Relaxed structures: Zn5S2SeTe2

Films of Zn5S2SeTe2 with (010) faces were cut to different thicknesses. Each has the bulk's composition, and bare surfaces. Indices refer to the conventional cell of the ordered crystal (Cm). The in-plane lattice was held at the bulk's, and all atoms relaxed.

Zn5S2SeTe2 (Cm), relaxed in r2SCAN+rVV10:
{"group": "Cm", "cell": {"a": 13.406, "b": 4.045, "c": 9.871, "beta": 119.89}, "sites": [["S", "2a", 0.1022, 0.5, 0.1568], ["S", "2a", 0.1999, 0, 0.5399], ["Se", "2a", 0.4985, 0.5, 0.7579], ["Te", "2a", 0.2947, 0.5, 0.9362], ["Te", "2a", 0.4025, 0, 0.3575], ["Zn", "2a", 0.0199, 0, 0.5247], ["Zn", "2a", 0.0908, 0.5, 0.9125], ["Zn", "2a", 0.1871, 0, 0.2941], ["Zn", "2a", 0.2917, 0.5, 0.6691], ["Zn", "2a", 0.4127, 0, 0.1013]]}

The (010) surface of Zn5S2SeTe2 (Cm), 4.0 Å film, relaxed in HSE06:
20
Lattice="12.1933 -0.0009 0 -2.6528 9.6157 0 0 0 15.016" pbc="T T F"
Te 2.532 3.419 6.036
Te 9.28 5.347 6.064
Se 3.958 7.343 6.353
S -1.531 9.188 6.528
S 7.928 1.503 6.62
Zn 2.245 5.801 7.05
Zn 0.867 1.757 7.16
Zn 7.601 3.702 7.17
Zn 9.08 7.678 7.205
Zn 3.754 9.547 7.321
Zn -1.016 4.74 7.695
Zn 4.31 2.871 7.811
Zn 0.178 8.51 7.846
Zn 5.637 6.564 7.856
Zn 9.668 0.992 7.966
S 0.505 6.311 8.396
S 5.892 4.38 8.488
Se 11.381 2.535 8.663
Te 4.509 0.54 8.952
Te 7.302 8.227 8.98

The (010) surface of Zn5S2SeTe2 (Cm), 4.0 Å film, relaxed in PBEsol:
20
Lattice="12.0315 0.0022 0 -2.6151 9.4937 0 0 0 15.016" pbc="T T F"
Te 2.492 3.383 6.046
Te 9.163 5.279 6.073
Se 3.904 7.247 6.338
S -1.507 9.072 6.51
S 7.822 1.489 6.587
Zn 2.211 5.732 7.079
Zn 0.855 1.732 7.176
Zn 7.498 3.656 7.183
Zn 8.967 7.582 7.218
Zn 3.715 9.427 7.319
Zn -0.993 4.679 7.697
Zn 4.259 2.834 7.798
Zn 5.563 6.48 7.84
Zn 0.175 8.402 7.833
Zn 9.535 0.986 7.937
S 0.499 6.235 8.429
S 5.816 4.327 8.506
Se 11.227 2.501 8.678
Te 4.455 0.531 8.943
Te 7.2 8.131 8.97

The (010) surface of Zn5S2SeTe2 (Cm), 4.0 Å film, relaxed in r2SCAN:
20
Lattice="12.1147 0.0033 0 -2.6323 9.5615 0 0 0 15.016" pbc="T T F"
Te 2.514 3.403 6.039
Te 9.221 5.321 6.066
Se 3.93 7.305 6.356
S -1.519 9.138 6.533
S 7.875 1.498 6.616
Zn 2.233 5.768 7.063
Zn 0.864 1.748 7.167
Zn 7.555 3.683 7.174
Zn 9.029 7.636 7.215
Zn 3.735 9.496 7.325
Zn -1.006 4.714 7.691
Zn 4.288 2.853 7.801
Zn 5.605 6.53 7.849
Zn 0.181 8.462 7.843
Zn 9.607 0.988 7.953
S 0.501 6.277 8.4
S 5.854 4.359 8.483
Se 11.304 2.526 8.66
Te 4.48 0.539 8.95
Te 7.255 8.185 8.977

The (010) surface of Zn5S2SeTe2 (Cm), 6.0 Å film, relaxed in HSE06:
30
Lattice="12.1933 -0.0009 0 -2.6528 9.6157 0 0 0 17.0321" pbc="T T F"
Te 2.662 3.446 6.179
Te 9.552 5.193 6.178
Se 4.07 7.192 6.374
S 8.057 1.522 6.5
S -1.318 9.131 6.485
Zn 9.182 7.658 6.802
Zn 0.878 1.713 6.892
Zn 7.563 3.711 6.94
Zn 2.144 5.864 6.922
Zn 3.832 9.529 6.856
Te 4.587 0.539 8.516
Zn 9.215 1.168 8.516
Se 11.393 2.413 8.516
Zn 3.928 3.102 8.516
S 5.969 4.363 8.516
Zn 10.827 4.853 8.516
S 0.527 6.354 8.516
Zn 5.208 6.651 8.516
Te 7.324 8.244 8.516
Zn -0.236 8.637 8.516
Zn 0.878 1.713 10.14
Zn 7.563 3.711 10.092
Zn 2.144 5.864 10.11
Zn 9.182 7.658 10.23
Zn 3.832 9.529 10.176
S 8.057 1.522 10.532
S -1.318 9.131 10.547
Se 4.07 7.192 10.658
Te 2.662 3.446 10.853
Te 9.552 5.193 10.854

The (010) surface of Zn5S2SeTe2 (Cm), 6.0 Å film, relaxed in PBEsol:
30
Lattice="12.0315 0.0022 0 -2.6151 9.4937 0 0 0 17.0321" pbc="T T F"
Te 2.632 3.402 6.194
Te 9.434 5.124 6.196
Se 4.028 7.095 6.38
S 7.959 1.507 6.5
S -1.284 9.011 6.486
Zn 0.878 1.685 6.941
Zn 9.076 7.559 6.855
Zn 3.798 9.405 6.907
Zn 7.47 3.664 6.99
Zn 2.125 5.788 6.971
Te 4.511 0.538 8.516
Zn 9.068 1.17 8.516
Se 11.225 2.393 8.516
Zn 3.854 3.075 8.516
S 5.869 4.315 8.516
Zn 10.671 4.807 8.516
S 0.503 6.281 8.516
Zn 5.12 6.569 8.516
Te 7.211 8.152 8.516
Zn -0.252 8.53 8.516
Zn 7.47 3.664 10.042
Zn 0.878 1.685 10.091
Zn 2.125 5.788 10.061
Zn 3.798 9.405 10.126
Zn 9.076 7.559 10.177
S 7.959 1.507 10.532
S -1.284 9.011 10.546
Se 4.028 7.095 10.652
Te 2.632 3.402 10.838
Te 9.434 5.124 10.836

The (010) surface of Zn5S2SeTe2 (Cm), 6.0 Å film, relaxed in r2SCAN:
30
Lattice="12.1147 0.0033 0 -2.6323 9.5615 0 0 0 17.0321" pbc="T T F"
Te 2.641 3.429 6.184
Te 9.494 5.166 6.185
Se 4.047 7.154 6.381
S 8.005 1.517 6.505
S -1.303 9.079 6.49
Zn 9.137 7.614 6.83
Zn 0.879 1.699 6.918
Zn 2.137 5.831 6.947
Zn 3.819 9.475 6.884
Zn 7.522 3.692 6.967
Te 4.551 0.54 8.516
Zn 9.148 1.169 8.516
Se 11.313 2.405 8.516
Zn 3.891 3.092 8.516
S 5.922 4.343 8.516
Zn 10.753 4.834 8.516
S 0.518 6.321 8.516
Zn 5.171 6.616 8.516
Te 7.275 8.204 8.516
Zn -0.238 8.589 8.516
Zn 0.879 1.699 10.114
Zn 7.522 3.692 10.065
Zn 2.137 5.831 10.085
Zn 3.819 9.475 10.148
Zn 9.137 7.614 10.202
S 8.005 1.517 10.527
S -1.303 9.079 10.542
Se 4.047 7.154 10.651
Te 2.641 3.429 10.848
Te 9.494 5.166 10.848

The (010) surface of Zn5S2SeTe2 (Cm), 8.1 Å film, relaxed in HSE06:
40
Lattice="12.1933 -0.0009 0 -2.6528 9.6157 0 0 0 19.0481" pbc="T T F"
Te 2.61 3.447 6.085
Te 9.551 5.211 6.065
Se 4.094 7.171 6.327
S 8.054 1.522 6.503
S -1.3 9.13 6.521
Zn 9.216 7.638 6.868
Zn 3.885 9.482 6.931
Zn 0.915 1.704 6.996
Zn 7.642 3.719 7.007
Zn 2.209 5.842 7.015
Zn 4.05 3.041 8.25
Zn -1.263 4.846 8.293
Zn 9.264 1.154 8.435
Zn 5.298 6.615 8.383
S 6.016 4.339 8.527
Zn -0.186 8.605 8.481
Te 4.655 0.494 8.579
Se 11.417 2.407 8.577
S 0.581 6.343 8.567
Te 7.372 8.247 8.567
S 8.004 1.534 10.481
Te 2.602 3.439 10.481
Te 9.426 5.301 10.47
Se 3.994 7.215 10.471
S -1.407 9.147 10.521
Zn 7.237 3.797 10.567
Zn 1.841 5.962 10.613
Zn 0.527 1.808 10.665
Zn 6.16 0.038 10.755
Zn 8.82 7.848 10.798
Zn 9.632 1.033 12.033
Zn 0.219 8.528 12.041
Zn -0.885 4.675 12.117
Zn 5.685 6.511 12.053
Zn 4.446 2.83 12.18
S 6.123 4.322 12.527
S 0.631 6.33 12.545
Se 11.517 2.363 12.721
Te 4.781 0.404 12.983
Te 7.381 8.254 12.963

The (010) surface of Zn5S2SeTe2 (Cm), 8.1 Å film, relaxed in PBEsol:
40
Lattice="12.0315 0.0022 0 -2.6151 9.4937 0 0 0 19.0481" pbc="T T F"
Te 2.573 3.408 6.111
Te 9.437 5.139 6.099
Se 4.054 7.071 6.347
S 7.953 1.505 6.507
S -1.265 9.011 6.534
Zn 9.114 7.536 6.928
Zn 0.915 1.676 7.049
Zn 3.853 9.356 6.983
Zn 7.553 3.67 7.066
Zn 2.193 5.766 7.078
Zn 3.983 3.012 8.263
Zn -1.25 4.794 8.316
Zn 9.122 1.15 8.442
Zn 5.218 6.531 8.404
S 5.927 4.287 8.546
Zn -0.197 8.5 8.499
Te 4.585 0.492 8.589
Se 11.254 2.382 8.591
S 0.566 6.27 8.592
Te 7.268 8.15 8.584
S 7.89 1.524 10.456
Te 2.56 3.402 10.465
Zn 7.126 3.754 10.549
Te 9.293 5.24 10.459
Se 3.931 7.128 10.457
S -1.397 9.033 10.502
Zn 0.509 1.783 10.644
Zn 1.799 5.896 10.606
Zn 6.074 0.048 10.732
Zn 8.691 7.76 10.785
Zn 9.516 1.021 11.97
Zn 5.623 6.424 11.999
Zn 0.23 8.416 11.982
Zn 4.406 2.788 12.12
Zn -0.855 4.608 12.065
S 6.058 4.265 12.514
S 0.63 6.251 12.541
Se 11.377 2.326 12.701
Te 4.728 0.391 12.949
Te 7.281 8.156 12.937

The (010) surface of Zn5S2SeTe2 (Cm), 8.1 Å film, relaxed in r2SCAN:
40
Lattice="12.1147 0.0033 0 -2.6323 9.5615 0 0 0 19.0481" pbc="T T F"
Te 2.59 3.43 6.097
Te 9.497 5.182 6.079
Se 4.073 7.131 6.342
S 8.002 1.518 6.511
S -1.284 9.077 6.534
Zn 9.174 7.592 6.897
Zn 0.917 1.69 7.021
Zn 7.601 3.7 7.034
Zn 2.202 5.808 7.042
Zn 3.876 9.427 6.957
Zn 4.015 3.031 8.26
Zn -1.257 4.823 8.307
Zn 9.196 1.155 8.441
Zn 5.261 6.579 8.395
S 5.973 4.318 8.532
Zn -0.188 8.558 8.493
Te 4.622 0.495 8.577
Se 11.339 2.398 8.58
S 0.576 6.31 8.576
Te 7.324 8.207 8.566
S 7.949 1.531 10.473
Te 2.582 3.424 10.482
Te 9.363 5.277 10.471
Se 3.966 7.177 10.468
S -1.4 9.097 10.516
Zn 7.186 3.779 10.555
Zn 1.822 5.934 10.607
Zn 6.116 0.044 10.741
Zn 0.519 1.797 10.653
Zn 8.756 7.813 10.788
Zn 9.576 1.029 12.006
Zn 5.658 6.473 12.027
Zn 0.227 8.479 12.014
Zn -0.865 4.645 12.091
Zn 4.432 2.81 12.151
S 6.09 4.298 12.514
S 0.629 6.297 12.537
Se 11.446 2.351 12.706
Te 4.756 0.4 12.969
Te 7.331 8.213 12.951

The (010) surface of Zn5S2SeTe2 (Cm), 8.1 Å film, relaxed in r2SCAN+rVV10:
40
Lattice="12.0496 0.0048 0 -2.617 9.518 0 0 0 19.0481" pbc="T T F"
Te 2.576 3.416 6.096
Te 9.454 5.157 6.08
Se 4.058 7.095 6.339
S 7.963 1.512 6.504
S -1.268 9.034 6.53
Zn 9.127 7.557 6.907
Zn 0.912 1.682 7.031
Zn 7.562 3.686 7.041
Zn 3.858 9.383 6.964
Zn 2.192 5.783 7.052
Zn 3.988 3.019 8.258
Zn -1.251 4.802 8.309
Zn 9.14 1.154 8.44
Zn 5.229 6.55 8.397
S 5.94 4.299 8.538
Zn -0.192 8.522 8.497
Te 4.596 0.493 8.584
Se 11.277 2.389 8.587
S 0.572 6.283 8.584
Te 7.284 8.172 8.574
S 7.905 1.527 10.464
Te 2.568 3.41 10.474
Te 9.312 5.255 10.465
Se 3.943 7.145 10.461
S -1.393 9.056 10.51
Zn 7.141 3.765 10.551
Zn 1.807 5.911 10.608
Zn 6.082 0.046 10.739
Zn 0.513 1.789 10.651
Zn 8.704 7.781 10.79
Zn 9.525 1.027 11.996
Zn 5.629 6.443 12.018
Zn 0.229 8.443 12.007
Zn 4.41 2.796 12.141
Zn -0.858 4.621 12.084
S 6.065 4.278 12.518
S 0.63 6.268 12.544
Se 11.392 2.338 12.709
Te 4.738 0.395 12.968
Te 7.292 8.177 12.952
